Relaxed structures: Mn3Ru3ZnP4

In Mn3Ru3ZnP4, one P atom in 12 (9-fold site) was replaced by B, As or Se. All runs used one cell of 33 atoms, in which the atoms and the lattice relaxed.

Mn3Ru3ZnP4 (P-6m2), spin-polarized, relaxed in r2SCAN:
{"group": "P-6m2", "cell": {"a": 7.182, "c": 3.287}, "sites": [["Mn", "3j", 0.543, 0.0859, 0], ["P", "1c", "1/3", "2/3", 0], ["P", "3k", 0.353, 0.1765, 0.5], ["Ru", "3k", 0.1954, 0.3909, 0.5], ["Zn", "1a", 0, 0, 0]]}

Mn3Ru3ZnP4 (P-6m2), spin-polarized, relaxed in PBEsol:
{"group": "P-6m2", "cell": {"a": 7.077, "c": 3.149}, "sites": [["Mn", "3j", 0.544, 0.088, 0], ["P", "1c", "1/3", "2/3", 0], ["P", "3k", 0.377, 0.1885, 0.5], ["Ru", "3k", 0.1905, 0.3809, 0.5], ["Zn", "1a", 0, 0, 0]]}

Mn3Ru3ZnP4 (P-6m2), spin-polarized, relaxed in r2SCAN+rVV10:
{"group": "P-6m2", "cell": {"a": 7.165, "c": 3.267}, "sites": [["Mn", "3j", 0.0859, 0.5429, 0], ["P", "1e", "2/3", "1/3", 0], ["P", "3k", 0.1771, 0.3542, 0.5], ["Ru", "3k", 0.3899, 0.195, 0.5], ["Zn", "1a", 0, 0, 0]]}

B substituting for P (9-fold site) in Mn3Ru3ZnP4 (P-6m2), 1 in 12, spin-polarized, relaxed in r2SCAN:
{"group": "R32", "cell": {"a": 12.371, "c": 9.786}, "sites": [["B", "3b", 0, 0, 0.5], ["Mn", "9e", 0, 0.2063, 0.5], ["Mn", "18f", 0.0001, 0.2094, 0.1685], ["P", "6c", 0, 0, 0.1716], ["P", "9d", 0, 0.4912, 0], ["P", "18f", 0.0006, 0.4905, 0.6679], ["Ru", "9d", 0, 0.8635, 0], ["Ru", "18f", 0.0005, 0.8645, 0.6585], ["Zn", "9e", 0, 0.6669, 0.5]]}

B substituting for P (9-fold site) in Mn3Ru3ZnP4 (P-6m2), 1 in 12, spin-polarized, relaxed in PBEsol:
{"group": "R32", "cell": {"a": 12.2, "c": 9.353}, "sites": [["B", "3a", 0, 0, 0], ["Mn", "9d", 0, 0.2122, 0], ["Mn", "18f", 0.0003, 0.2093, 0.6725], ["P", "6c", 0, 0, 0.326], ["P", "9e", 0, 0.4829, 0.5], ["P", "18f", 0.0025, 0.4797, 0.1677], ["Ru", "9e", 0, 0.8596, 0.5], ["Ru", "18f", 0.0011, 0.8604, 0.1537], ["Zn", "9d", 0, 0.665, 0]]}

B substituting for P (9-fold site) in Mn3Ru3ZnP4 (P-6m2), 1 in 12, spin-polarized, relaxed in r2SCAN+rVV10:
{"group": "R32", "cell": {"a": 12.348, "c": 9.726}, "sites": [["B", "3a", 0, 0, 0], ["Mn", "9d", 0, 0.2065, 0], ["Mn", "18f", 0.0001, 0.2092, 0.6686], ["P", "6c", 0, 0, 0.3284], ["P", "9e", 0, 0.4909, 0.5], ["P", "18f", 0.0007, 0.49, 0.1679], ["Ru", "9e", 0, 0.8631, 0.5], ["Ru", "18f", 0.0006, 0.8642, 0.1585], ["Zn", "9d", 0, 0.6666, 0]]}

As substituting for P (9-fold site) in Mn3Ru3ZnP4 (P-6m2), 1 in 12, spin-polarized, relaxed in r2SCAN:
{"group": "R32", "cell": {"a": 12.438, "c": 9.995}, "sites": [["As", "3b", 0, 0, 0.5], ["Mn", "9e", 0, 0.2066, 0.5], ["Mn", "18f", 0.0014, 0.2124, 0.1629], ["P", "6c", 0, 0, 0.1598], ["P", "9d", 0, 0.4912, 0], ["P", "18f", 0.0021, 0.4911, 0.3346], ["Ru", "9d", 0, 0.86, 0], ["Ru", "18f", 0.0002, 0.8607, 0.3161], ["Zn", "9e", 0, 0.6654, 0.5]]}

As substituting for P (9-fold site) in Mn3Ru3ZnP4 (P-6m2), 1 in 12, spin-polarized, relaxed in PBEsol:
{"group": "R32", "cell": {"a": 12.223, "c": 9.582}, "sites": [["As", "3a", 0, 0, 0], ["Mn", "9d", 0, 0.2043, 0], ["Mn", "18f", 0.001, 0.2161, 0.6544], ["P", "6c", 0, 0, 0.3464], ["P", "9e", 0, 0.4746, 0.5], ["P", "18f", 0.0073, 0.4838, 0.836], ["Ru", "9e", 0, 0.8516, 0.5], ["Ru", "18f", 0.0029, 0.858, 0.81], ["Zn", "9d", 0, 0.6722, 0]]}

As substituting for P (9-fold site) in Mn3Ru3ZnP4 (P-6m2), 1 in 12, spin-polarized, relaxed in r2SCAN+rVV10:
{"group": "R32", "cell": {"a": 12.402, "c": 9.944}, "sites": [["As", "3a", 0, 0, 0], ["Mn", "9d", 0, 0.2064, 0], ["Mn", "18f", 0.0012, 0.2123, 0.6628], ["P", "6c", 0, 0, 0.3404], ["P", "9e", 0, 0.4904, 0.5], ["P", "18f", 0.0022, 0.4905, 0.8346], ["Ru", "9e", 0, 0.8596, 0.5], ["Ru", "18f", 0.0003, 0.8606, 0.8161], ["Zn", "9d", 0, 0.6661, 0]]}

Se substituting for P (9-fold site) in Mn3Ru3ZnP4 (P-6m2), 1 in 12, spin-polarized, relaxed in r2SCAN:
{"group": "R32", "cell": {"a": 12.406, "c": 10.078}, "sites": [["Mn", "9e", 0, 0.2031, 0.5], ["Mn", "18f", 0.0022, 0.2135, 0.1612], ["P", "6c", 0, 0, 0.1572], ["P", "9d", 0, 0.4911, 0], ["P", "18f", 0.0027, 0.4904, 0.3349], ["Ru", "9d", 0, 0.8596, 0], ["Ru", "18f", 0.0001, 0.86, 0.3112], ["Se", "3b", 0, 0, 0.5], ["Zn", "9e", 0, 0.6643, 0.5]]}

Se substituting for P (9-fold site) in Mn3Ru3ZnP4 (P-6m2), 1 in 12, spin-polarized, relaxed in PBEsol:
{"group": "R32", "cell": {"a": 12.21, "c": 9.605}, "sites": [["Mn", "9e", 0, 0.1998, 0.5], ["Mn", "18f", 0.0011, 0.217, 0.1533], ["P", "6c", 0, 0, 0.1516], ["P", "9d", 0, 0.4737, 0], ["P", "18f", 0.008, 0.4838, 0.3357], ["Ru", "9d", 0, 0.8507, 0], ["Ru", "18f", 0.0032, 0.8574, 0.307], ["Se", "3b", 0, 0, 0.5], ["Zn", "9e", 0, 0.6726, 0.5]]}

Se substituting for P (9-fold site) in Mn3Ru3ZnP4 (P-6m2), 1 in 12, spin-polarized, relaxed in r2SCAN+rVV10:
{"group": "R32", "cell": {"a": 12.381, "c": 10.001}, "sites": [["Mn", "9d", 0, 0.2036, 0], ["Mn", "18f", 0.0019, 0.2133, 0.6613], ["P", "6c", 0, 0, 0.3429], ["P", "9e", 0, 0.4902, 0.5], ["P", "18f", 0.0028, 0.4902, 0.8348], ["Ru", "9e", 0, 0.8589, 0.5], ["Ru", "18f", 0.0004, 0.8599, 0.8118], ["Se", "3a", 0, 0, 0], ["Zn", "9d", 0, 0.6656, 0]]}
